Relaxed structures: Sr2AuP

The crystal structure of Sr2AuP was changed from Fm-3m to R3m or R-3m. The composition was held, and the atoms and the lattice relaxed within each structure's symmetry.

Sr2AuP (Fm-3m), relaxed in PBEsol+D3(BJ) (GPAW):
{"group": "Fm-3m", "cell": {"a": 7.299}, "sites": [["Au", "4a", 0, 0, 0], ["P", "4b", 0, 0, 0.5], ["Sr", "8c", 0.25, 0.25, 0.25]]}

Sr2AuP (Fm-3m), relaxed in WC (SIESTA):
{"group": "Fm-3m", "cell": {"a": 7.41}, "sites": [["Au", "4a", 0, 0, 0], ["P", "4b", 0, 0, 0.5], ["Sr", "8c", 0.25, 0.25, 0.25]]}

Sr2AuP (R-3m), relaxed in PBEsol+D3(BJ) (GPAW):
{"group": "R-3m", "cell": {"a": 4.462, "c": 19.927}, "sites": [["Au", "3a", 0, 0, 0], ["P", "3b", 0, 0, 0.5], ["Sr", "6c", 0, 0, 0.241]]}

Sr2AuP (R-3m), relaxed in WC (SIESTA) (doubtful: it relaxed to a cell whose proportions differ from the given one's by over 8%):
{"group": "R-3m", "cell": {"a": 4.523, "c": 19.812}, "sites": [["Au", "3a", 0, 0, 0], ["P", "3b", 0, 0, 0.5], ["Sr", "6c", 0, 0, 0.2411]]}
